Relaxed structures from a DFT study of Zn on Ba's site in BaTiO3 (P4mm)

They can include metastable forms and reference structures, such as a clean host or a free molecule. Learned potentials proposed many of the starting structures, and made any amorphous part.

A periodic cell (Ba11O36Ti12Zn, charge +4, net moment 2 μB), relaxed in DD-RSH-CAM:
60
Lattice="-3.972 -7.944 -4.1134 3.972 -7.944 4.1134 -7.944 3.972 4.1134" pbc="T T T"
O -4.032 -6.129 -2.132
O -3.999 -9.924 -1.991
O -1.945 -7.953 -1.992
O -7.982 -5.941 -2.008
O -2.039 -3.935 -2.02
Ti -6.189 -5.947 -1.748
Ba -0.057 -3.905 -0.055
Ba -4.003 -7.973 0.024
O -2.056 -5.945 0.048
Ba -8.028 -3.942 -0.005
Ba -4.005 -3.926 -0.002
O -6.001 -5.973 0.071
O -5.953 -1.993 0.11
O -2.006 -1.927 0.091
O -5.965 -9.971 0.23
O -2.01 -9.938 0.168
O -9.951 -5.977 0.156
O -0.718 -14.365 0.913
Ti -1.989 -9.82 1.946
Ti -10.079 -5.854 1.899
Ti -2.085 -5.855 1.851
Ti -9.734 -2.044 1.921
Ti -5.889 -1.974 1.913
Ti -1.96 -1.853 1.857
O -1.952 -12.123 2.036
Ti -5.851 -9.901 2.003
O -1.994 -4.008 2.046
O -3.98 -9.986 2.119
O 0.035 -9.882 2.097
O -6.002 -7.979 2.13
O -2.004 -8.006 2.086
O -7.883 -5.963 2.106
O -3.94 -5.974 2.072
O -0.004 -5.996 2.093
Ti -6.07 -5.908 2.063
O -5.968 -4.01 2.073
O 1.962 -4.038 2.148
O -7.95 -1.98 2.079
O -4.022 -1.997 2.061
O -5.994 0.032 2.08
O -8.063 -9.877 2.178
O -2.118 -0.045 2.197
O -6.164 -11.862 2.278
O 2.21 -7.688 2.325
Ba -3.961 -7.914 4.043
Ba -0.016 -7.926 4.044
Ba -3.956 -3.96 3.981
Ba -7.975 -7.866 4.061
Ba -7.988 -3.978 4.065
Ba -0.063 -3.931 4.065
O -6.013 -1.979 4.12
Ba -4.029 -0.04 4.13
O -5.968 -5.924 4.229
O -5.921 -9.872 4.285
O -2.011 -5.914 4.317
Ti -6.129 -1.9 5.882
Ti -6.02 -6.09 6.067
Ti -2.064 -6.027 6.072
O -4.022 -5.909 6.279
Zn -3.97 -4.083 7.21

A periodic cell (Ba11O36Ti12Zn, charge +1, net moment 1 μB), relaxed in DD-RSH-CAM:
60
Lattice="-3.972 -7.944 -4.1134 3.972 -7.944 4.1134 -7.944 3.972 4.1134" pbc="T T T"
Ti -5.856 -6.06 -2.213
O -3.938 -9.946 -1.982
O -5.965 -7.918 -1.983
O -1.96 -7.942 -1.973
O -7.975 -5.968 -1.993
O -3.961 -5.932 -1.984
O -1.964 -3.959 -2.015
Ba -3.99 -7.947 -0.038
Ba -7.931 -3.984 -0.048
Ba -4.013 -3.998 -0.008
O -9.943 -5.94 0.128
O -2.048 -2.019 0.142
O -2.011 -13.879 0.159
O -5.964 -9.932 0.211
O -1.983 -9.92 0.163
O -5.953 -5.972 0.184
O -1.982 -5.967 0.153
O -5.961 -1.973 0.183
Ti -1.976 -9.973 1.936
Ti -2.053 -6.003 1.938
Ti -10.053 -5.867 1.888
Ti -9.971 -2.074 1.9
Ti -2.015 -2.001 1.89
Ti -5.878 -9.893 1.977
Ti -6.057 -5.957 1.965
Ti -6.016 -2.001 1.964
O -1.97 -11.854 2.123
O -3.98 -9.919 2.123
O 0.029 -9.892 2.109
O -5.995 -7.983 2.144
O -9.887 -7.948 2.094
O -1.968 -7.921 2.132
O -3.912 -5.968 2.124
O 0.092 -6.008 2.12
O -7.895 -5.945 2.11
O -5.945 -3.96 2.13
O -1.956 -3.95 2.117
O -7.933 -1.996 2.115
O -3.943 -1.958 2.121
O -6.015 0.051 2.136
O -5.951 -11.915 2.193
O 1.952 -7.948 2.158
Ba -3.953 -3.965 3.973
Ba -7.967 -7.99 4.06
Ba -0.01 -7.959 4.116
Ba -3.948 -7.942 4.079
Ba -7.969 -3.966 4.065
Ba -0.006 -3.971 4.07
Ba -7.987 0.037 4.067
Ba -3.959 -0.002 4.069
O -5.946 -9.944 4.263
O -5.954 -5.977 4.255
O -1.986 -5.937 4.301
O -5.933 -1.965 4.252
Ti -6.019 -6.098 6.051
Ti -1.866 -5.988 6.088
Ti -6.005 -1.846 6.051
O -4.094 -5.719 6.348
O -4.024 -2.192 6.354
Zn -3.794 -3.965 7.142
